Relaxed structures: In3AlGaP2As3

A uniaxial stress strained In3AlGaP2As3 along [001]. Positive strain is tensile. Indices refer to the conventional cell of the ordered crystal (Pm). The atoms and the rest of the lattice relaxed, so that the only stress is the imposed one.

In3AlGaP2As3 (Pm), -0.8% uniaxial strain along [001], relaxed in HSE06 (VASP):
{"group": "Pm", "cell": {"a": 7.168, "b": 4.146, "c": 16.976, "beta": 97.83}, "sites": [["Al", "1a", 0.7988, 0, 0.3957], ["Al", "1b", 0.1002, 0.5, 0.7996], ["As", "1a", 0.251, 0, 0.755], ["As", "1a", 0.6485, 0, 0.9448], ["As", "1a", 0.8468, 0, 0.5406], ["As", "1b", 0.1485, 0.5, 0.9444], ["As", "1b", 0.3472, 0.5, 0.5415], ["As", "1b", 0.7524, 0.5, 0.7547], ["Ga", "1a", 0.5996, 0, 0.7995], ["Ga", "1b", 0.2987, 0.5, 0.3963], ["In", "1a", 0.0011, 0, 0.0022], ["In", "1a", 0.1987, 0, 0.5987], ["In", "1a", 0.401, 0, 0.2041], ["In", "1b", 0.5007, 0.5, 0.0023], ["In", "1b", 0.6999, 0.5, 0.5985], ["In", "1b", 0.9011, 0.5, 0.2042], ["P", "1a", 0.0508, 0, 0.1529], ["P", "1a", 0.4529, 0, 0.3559], ["P", "1b", 0.5509, 0.5, 0.1529], ["P", "1b", 0.9514, 0.5, 0.3562]]}

In3AlGaP2As3 (Pm), -0.8% uniaxial strain along [001], relaxed in PBEsol (VASP):
{"group": "Pm", "cell": {"a": 7.144, "b": 4.136, "c": 16.92, "beta": 97.78}, "sites": [["Al", "1a", 0.7985, 0, 0.3949], ["Al", "1b", 0.1002, 0.5, 0.7992], ["As", "1a", 0.252, 0, 0.7551], ["As", "1a", 0.6483, 0, 0.9448], ["As", "1a", 0.8468, 0, 0.5403], ["As", "1b", 0.1483, 0.5, 0.9445], ["As", "1b", 0.3471, 0.5, 0.5409], ["As", "1b", 0.7518, 0.5, 0.7549], ["Ga", "1a", 0.5998, 0, 0.7995], ["Ga", "1b", 0.2983, 0.5, 0.3956], ["In", "1a", 0.0009, 0, 0.0026], ["In", "1a", 0.1991, 0, 0.5986], ["In", "1a", 0.401, 0, 0.2044], ["In", "1b", 0.5006, 0.5, 0.0027], ["In", "1b", 0.6998, 0.5, 0.5986], ["In", "1b", 0.9013, 0.5, 0.2044], ["P", "1a", 0.0509, 0, 0.1532], ["P", "1a", 0.4521, 0, 0.3562], ["P", "1b", 0.5511, 0.5, 0.1533], ["P", "1b", 0.9521, 0.5, 0.3564]]}

In3AlGaP2As3 (Pm), -0.8% uniaxial strain along [001], relaxed in r2SCAN (VASP):
{"group": "Pm", "cell": {"a": 7.162, "b": 4.145, "c": 16.981, "beta": 97.8}, "sites": [["Al", "1a", 0.7989, 0, 0.3958], ["Al", "1b", 0.1003, 0.5, 0.7995], ["As", "1a", 0.2511, 0, 0.7552], ["As", "1a", 0.6485, 0, 0.9445], ["As", "1a", 0.8466, 0, 0.5404], ["As", "1b", 0.1484, 0.5, 0.944], ["As", "1b", 0.347, 0.5, 0.5411], ["As", "1b", 0.7524, 0.5, 0.755], ["Ga", "1a", 0.5995, 0, 0.7996], ["Ga", "1b", 0.2986, 0.5, 0.3962], ["In", "1a", 0.0012, 0, 0.0022], ["In", "1a", 0.1988, 0, 0.5987], ["In", "1a", 0.401, 0, 0.2043], ["In", "1b", 0.5006, 0.5, 0.0022], ["In", "1b", 0.6997, 0.5, 0.5987], ["In", "1b", 0.9013, 0.5, 0.2043], ["P", "1a", 0.0508, 0, 0.1529], ["P", "1a", 0.453, 0, 0.3562], ["P", "1b", 0.5509, 0.5, 0.1529], ["P", "1b", 0.9513, 0.5, 0.3565]]}

In3AlGaP2As3 (Pm), -1.6% uniaxial strain along [001], relaxed in HSE06 (VASP):
{"group": "Pm", "cell": {"a": 7.173, "b": 4.155, "c": 16.839, "beta": 97.65}, "sites": [["Al", "1a", 0.7987, 0, 0.3953], ["Al", "1b", 0.1004, 0.5, 0.7993], ["As", "1a", 0.2517, 0, 0.7554], ["As", "1a", 0.6484, 0, 0.9451], ["As", "1a", 0.8468, 0, 0.5408], ["As", "1b", 0.1482, 0.5, 0.9447], ["As", "1b", 0.3471, 0.5, 0.5418], ["As", "1b", 0.7529, 0.5, 0.755], ["Ga", "1a", 0.6, 0, 0.7993], ["Ga", "1b", 0.2985, 0.5, 0.396], ["In", "1a", 0.0005, 0, 0.0019], ["In", "1a", 0.1984, 0, 0.5984], ["In", "1a", 0.401, 0, 0.2038], ["In", "1b", 0.4999, 0.5, 0.0019], ["In", "1b", 0.6994, 0.5, 0.5981], ["In", "1b", 0.9011, 0.5, 0.2039], ["P", "1a", 0.0512, 0, 0.1533], ["P", "1a", 0.4531, 0, 0.3563], ["P", "1b", 0.5512, 0.5, 0.1532], ["P", "1b", 0.9515, 0.5, 0.3565]]}

In3AlGaP2As3 (Pm), -1.6% uniaxial strain along [001], relaxed in PBEsol (VASP):
{"group": "Pm", "cell": {"a": 7.153, "b": 4.148, "c": 16.784, "beta": 97.6}, "sites": [["Al", "1a", 0.7986, 0, 0.3946], ["Al", "1b", 0.1001, 0.5, 0.7988], ["As", "1a", 0.2523, 0, 0.7554], ["As", "1a", 0.6485, 0, 0.9451], ["As", "1a", 0.8469, 0, 0.5405], ["As", "1b", 0.1485, 0.5, 0.9448], ["As", "1b", 0.3472, 0.5, 0.5412], ["As", "1b", 0.752, 0.5, 0.7552], ["Ga", "1a", 0.5997, 0, 0.7992], ["Ga", "1b", 0.2983, 0.5, 0.3953], ["In", "1a", 0.0008, 0, 0.0023], ["In", "1a", 0.1987, 0, 0.5983], ["In", "1a", 0.4006, 0, 0.204], ["In", "1b", 0.5004, 0.5, 0.0024], ["In", "1b", 0.6995, 0.5, 0.5982], ["In", "1b", 0.901, 0.5, 0.2041], ["P", "1a", 0.0509, 0, 0.1535], ["P", "1a", 0.4525, 0, 0.3566], ["P", "1b", 0.5511, 0.5, 0.1537], ["P", "1b", 0.9524, 0.5, 0.3568]]}

In3AlGaP2As3 (Pm), -1.6% uniaxial strain along [001], relaxed in r2SCAN (VASP):
{"group": "Pm", "cell": {"a": 7.169, "b": 4.156, "c": 16.845, "beta": 97.61}, "sites": [["Al", "1a", 0.7986, 0, 0.3954], ["Al", "1b", 0.1006, 0.5, 0.7991], ["As", "1a", 0.2519, 0, 0.7556], ["As", "1a", 0.6484, 0, 0.9448], ["As", "1a", 0.8467, 0, 0.5406], ["As", "1b", 0.1482, 0.5, 0.9443], ["As", "1b", 0.3469, 0.5, 0.5415], ["As", "1b", 0.753, 0.5, 0.7552], ["Ga", "1a", 0.6001, 0, 0.7993], ["Ga", "1b", 0.2982, 0.5, 0.396], ["In", "1a", 0.0007, 0, 0.0019], ["In", "1a", 0.1984, 0, 0.5985], ["In", "1a", 0.401, 0, 0.204], ["In", "1b", 0.5, 0.5, 0.0019], ["In", "1b", 0.6994, 0.5, 0.5983], ["In", "1b", 0.9012, 0.5, 0.204], ["P", "1a", 0.0512, 0, 0.1532], ["P", "1a", 0.453, 0, 0.3566], ["P", "1b", 0.5512, 0.5, 0.1532], ["P", "1b", 0.9514, 0.5, 0.3568]]}

In3AlGaP2As3 (Pm), -2.4% uniaxial strain along [001], relaxed in HSE06 (VASP):
{"group": "Pm", "cell": {"a": 7.177, "b": 4.164, "c": 16.702, "beta": 97.47}, "sites": [["Al", "1a", 0.7987, 0, 0.395], ["Al", "1b", 0.1002, 0.5, 0.7989], ["As", "1a", 0.2518, 0, 0.7558], ["As", "1a", 0.6485, 0, 0.9454], ["As", "1a", 0.847, 0, 0.541], ["As", "1b", 0.1483, 0.5, 0.9449], ["As", "1b", 0.3471, 0.5, 0.5421], ["As", "1b", 0.753, 0.5, 0.7553], ["Ga", "1a", 0.5998, 0, 0.799], ["Ga", "1b", 0.2984, 0.5, 0.3957], ["In", "1a", 0.0003, 0, 0.0016], ["In", "1a", 0.1981, 0, 0.5982], ["In", "1a", 0.4009, 0, 0.2035], ["In", "1b", 0.4997, 0.5, 0.0016], ["In", "1b", 0.6991, 0.5, 0.5978], ["In", "1b", 0.9011, 0.5, 0.2036], ["P", "1a", 0.0515, 0, 0.1536], ["P", "1a", 0.4533, 0, 0.3566], ["P", "1b", 0.5515, 0.5, 0.1536], ["P", "1b", 0.9517, 0.5, 0.3569]]}

In3AlGaP2As3 (Pm), -2.4% uniaxial strain along [001], relaxed in PBEsol (VASP):
{"group": "Pm", "cell": {"a": 7.166, "b": 4.163, "c": 16.647, "beta": 97.4}, "sites": [["Al", "1a", 0.7985, 0, 0.3941], ["Al", "1b", 0.1, 0.5, 0.7984], ["As", "1a", 0.2527, 0, 0.7559], ["As", "1a", 0.6485, 0, 0.9455], ["As", "1a", 0.847, 0, 0.5408], ["As", "1b", 0.1485, 0.5, 0.945], ["As", "1b", 0.3472, 0.5, 0.5416], ["As", "1b", 0.7523, 0.5, 0.7556], ["Ga", "1a", 0.5997, 0, 0.7988], ["Ga", "1b", 0.2982, 0.5, 0.395], ["In", "1a", 0.0004, 0, 0.0019], ["In", "1a", 0.1982, 0, 0.5979], ["In", "1a", 0.4006, 0, 0.2037], ["In", "1b", 0.4998, 0.5, 0.002], ["In", "1b", 0.6992, 0.5, 0.5978], ["In", "1b", 0.901, 0.5, 0.2037], ["P", "1a", 0.0514, 0, 0.1539], ["P", "1a", 0.4528, 0, 0.357], ["P", "1b", 0.5515, 0.5, 0.154], ["P", "1b", 0.9526, 0.5, 0.3572]]}

In3AlGaP2As3 (Pm), -2.4% uniaxial strain along [001], relaxed in r2SCAN (VASP):
{"group": "Pm", "cell": {"a": 7.175, "b": 4.166, "c": 16.708, "beta": 97.43}, "sites": [["Al", "1a", 0.7986, 0, 0.395], ["Al", "1b", 0.1004, 0.5, 0.7988], ["As", "1a", 0.252, 0, 0.7559], ["As", "1a", 0.6484, 0, 0.945], ["As", "1a", 0.8467, 0, 0.5409], ["As", "1b", 0.1483, 0.5, 0.9446], ["As", "1b", 0.3469, 0.5, 0.5419], ["As", "1b", 0.7531, 0.5, 0.7555], ["Ga", "1a", 0.5998, 0, 0.7989], ["Ga", "1b", 0.2981, 0.5, 0.3958], ["In", "1a", 0.0003, 0, 0.0015], ["In", "1a", 0.1979, 0, 0.5982], ["In", "1a", 0.4011, 0, 0.2037], ["In", "1b", 0.4997, 0.5, 0.0016], ["In", "1b", 0.699, 0.5, 0.598], ["In", "1b", 0.9013, 0.5, 0.2037], ["P", "1a", 0.0516, 0, 0.1535], ["P", "1a", 0.4533, 0, 0.3569], ["P", "1b", 0.5517, 0.5, 0.1535], ["P", "1b", 0.9516, 0.5, 0.3571]]}

In3AlGaP2As3 (Pm), -2.4% uniaxial strain along [001], other dimensions held, relaxed in HSE06 (VASP):
{"group": "Pm", "cell": {"a": 7.155, "b": 4.134, "c": 16.702, "beta": 97.82}, "sites": [["Al", "1a", 0.7986, 0, 0.395], ["Al", "1b", 0.0999, 0.5, 0.7989], ["As", "1a", 0.2518, 0, 0.7557], ["As", "1a", 0.6486, 0, 0.9453], ["As", "1a", 0.8471, 0, 0.5408], ["As", "1b", 0.148, 0.5, 0.9446], ["As", "1b", 0.3471, 0.5, 0.5418], ["As", "1b", 0.7528, 0.5, 0.7551], ["Ga", "1a", 0.5999, 0, 0.7991], ["Ga", "1b", 0.2984, 0.5, 0.3957], ["In", "1a", 0.0005, 0, 0.0019], ["In", "1a", 0.1985, 0, 0.5984], ["In", "1a", 0.4011, 0, 0.2038], ["In", "1b", 0.4996, 0.5, 0.0017], ["In", "1b", 0.6993, 0.5, 0.5979], ["In", "1b", 0.901, 0.5, 0.2038], ["P", "1a", 0.0515, 0, 0.1536], ["P", "1a", 0.4533, 0, 0.3567], ["P", "1b", 0.5513, 0.5, 0.1534], ["P", "1b", 0.9516, 0.5, 0.3568]]}

In3AlGaP2As3 (Pm), -2.4% uniaxial strain along [001], other dimensions held, relaxed in PBEsol (VASP):
{"group": "Pm", "cell": {"a": 7.136, "b": 4.127, "c": 16.647, "beta": 97.77}, "sites": [["Al", "1a", 0.7984, 0, 0.3942], ["Al", "1b", 0.0998, 0.5, 0.7984], ["As", "1a", 0.2527, 0, 0.7558], ["As", "1a", 0.6486, 0, 0.9452], ["As", "1a", 0.8471, 0, 0.5406], ["As", "1b", 0.1481, 0.5, 0.9447], ["As", "1b", 0.3471, 0.5, 0.5412], ["As", "1b", 0.752, 0.5, 0.7554], ["Ga", "1a", 0.5998, 0, 0.7989], ["Ga", "1b", 0.298, 0.5, 0.3949], ["In", "1a", 0.0006, 0, 0.0023], ["In", "1a", 0.1987, 0, 0.5983], ["In", "1a", 0.401, 0, 0.204], ["In", "1b", 0.4997, 0.5, 0.0021], ["In", "1b", 0.6993, 0.5, 0.598], ["In", "1b", 0.901, 0.5, 0.204], ["P", "1a", 0.0515, 0, 0.1539], ["P", "1a", 0.4525, 0, 0.357], ["P", "1b", 0.5515, 0.5, 0.1538], ["P", "1b", 0.9526, 0.5, 0.3572]]}

In3AlGaP2As3 (Pm), -2.4% uniaxial strain along [001], other dimensions held, relaxed in r2SCAN (VASP):
{"group": "Pm", "cell": {"a": 7.157, "b": 4.138, "c": 16.708, "beta": 97.78}, "sites": [["Al", "1a", 0.7985, 0, 0.3951], ["Al", "1b", 0.1002, 0.5, 0.7987], ["As", "1a", 0.2522, 0, 0.7559], ["As", "1a", 0.6487, 0, 0.9449], ["As", "1a", 0.847, 0, 0.5407], ["As", "1b", 0.1481, 0.5, 0.9443], ["As", "1b", 0.347, 0.5, 0.5416], ["As", "1b", 0.7529, 0.5, 0.7553], ["Ga", "1a", 0.6, 0, 0.799], ["Ga", "1b", 0.2979, 0.5, 0.3957], ["In", "1a", 0.0007, 0, 0.0018], ["In", "1a", 0.1984, 0, 0.5984], ["In", "1a", 0.4011, 0, 0.204], ["In", "1b", 0.4997, 0.5, 0.0016], ["In", "1b", 0.6992, 0.5, 0.5981], ["In", "1b", 0.901, 0.5, 0.2039], ["P", "1a", 0.0515, 0, 0.1536], ["P", "1a", 0.453, 0, 0.3569], ["P", "1b", 0.5513, 0.5, 0.1534], ["P", "1b", 0.9515, 0.5, 0.3571]]}
